Relaxed structures: AgCuPdAl

In AgCuPdAl, every Al atom was replaced by Sb or Bi. Each began in the structure of AgCuPdAl, and the atoms and the lattice relaxed within its symmetry.

AgCuPdAl (F-43m), relaxed in r2SCAN (VASP):
{"group": "F-43m", "cell": {"a": 6.115}, "sites": [["Ag", "4d", 0.25, 0.25, 0.75], ["Al", "4b", 0, 0, 0.5], ["Cu", "4a", 0, 0, 0], ["Pd", "4c", 0.25, 0.25, 0.25]]}

AgCuPdAl (F-43m), relaxed in WC (Quantum ESPRESSO):
{"group": "F-43m", "cell": {"a": 6.09}, "sites": [["Ag", "4d", 0.25, 0.25, 0.75], ["Al", "4b", 0, 0, 0.5], ["Cu", "4a", 0, 0, 0], ["Pd", "4c", 0.25, 0.25, 0.25]]}

AgCuPdAl (F-43m), relaxed in LAK (VASP):
{"group": "F-43m", "cell": {"a": 6.243}, "sites": [["Ag", "4d", 0.25, 0.25, 0.75], ["Al", "4b", 0, 0, 0.5], ["Cu", "4a", 0, 0, 0], ["Pd", "4c", 0.25, 0.25, 0.25]]}

AgCuPdSb (F-43m), unstable to distortion according to a learned potential, relaxed in PBEsol (VASP):
{"group": "F-43m", "cell": {"a": 6.396}, "sites": [["Ag", "4d", 0.25, 0.25, 0.75], ["Cu", "4a", 0, 0, 0], ["Pd", "4c", 0.25, 0.25, 0.25], ["Sb", "4b", 0, 0, 0.5]]}

AgCuPdSb (F-43m), unstable to distortion according to a learned potential, relaxed in WC (Quantum ESPRESSO):
{"group": "F-43m", "cell": {"a": 6.411}, "sites": [["Ag", "4d", 0.25, 0.25, 0.75], ["Cu", "4a", 0, 0, 0], ["Pd", "4c", 0.25, 0.25, 0.25], ["Sb", "4b", 0, 0, 0.5]]}

AgCuPdSb (F-43m), unstable to distortion according to a learned potential, relaxed in LAK (VASP):
{"group": "F-43m", "cell": {"a": 6.627}, "sites": [["Ag", "4d", 0.25, 0.25, 0.75], ["Cu", "4a", 0, 0, 0], ["Pd", "4c", 0.25, 0.25, 0.25], ["Sb", "4b", 0, 0, 0.5]]}

AgCuPdBi (F-43m), unstable to distortion according to a learned potential, relaxed in PBEsol (VASP):
{"group": "F-43m", "cell": {"a": 6.54}, "sites": [["Ag", "4d", 0.25, 0.25, 0.75], ["Bi", "4b", 0, 0, 0.5], ["Cu", "4a", 0, 0, 0], ["Pd", "4c", 0.25, 0.25, 0.25]]}

AgCuPdBi (F-43m), unstable to distortion according to a learned potential, relaxed in WC (Quantum ESPRESSO):
{"group": "F-43m", "cell": {"a": 6.547}, "sites": [["Ag", "4d", 0.25, 0.25, 0.75], ["Bi", "4b", 0, 0, 0.5], ["Cu", "4a", 0, 0, 0], ["Pd", "4c", 0.25, 0.25, 0.25]]}

AgCuPdBi (F-43m), unstable to distortion according to a learned potential, relaxed in LAK (VASP):
{"group": "F-43m", "cell": {"a": 6.809}, "sites": [["Ag", "4d", 0.25, 0.25, 0.75], ["Bi", "4b", 0, 0, 0.5], ["Cu", "4a", 0, 0, 0], ["Pd", "4c", 0.25, 0.25, 0.25]]}

AgCuPdSb (F-43m), held on the lattice of AgCuPdAl, relaxed in r2SCAN (VASP):
{"group": "F-43m", "cell": {"a": 6.115}, "sites": [["Ag", "4d", 0.25, 0.25, 0.75], ["Cu", "4a", 0, 0, 0], ["Pd", "4c", 0.25, 0.25, 0.25], ["Sb", "4b", 0, 0, 0.5]]}

AgCuPdSb (F-43m), held on the lattice of AgCuPdAl, relaxed in PBEsol (VASP):
{"group": "F-43m", "cell": {"a": 6.082}, "sites": [["Ag", "4d", 0.25, 0.25, 0.75], ["Cu", "4a", 0, 0, 0], ["Pd", "4c", 0.25, 0.25, 0.25], ["Sb", "4b", 0, 0, 0.5]]}

AgCuPdSb (F-43m), held on the lattice of AgCuPdAl, relaxed in WC (Quantum ESPRESSO):
{"group": "F-43m", "cell": {"a": 6.089}, "sites": [["Ag", "4d", 0.25, 0.25, 0.75], ["Cu", "4a", 0, 0, 0], ["Pd", "4c", 0.25, 0.25, 0.25], ["Sb", "4b", 0, 0, 0.5]]}

AgCuPdSb (F-43m), held on the lattice of AgCuPdAl, relaxed in LAK (VASP):
{"group": "F-43m", "cell": {"a": 6.243}, "sites": [["Ag", "4d", 0.25, 0.25, 0.75], ["Cu", "4a", 0, 0, 0], ["Pd", "4c", 0.25, 0.25, 0.25], ["Sb", "4b", 0, 0, 0.5]]}
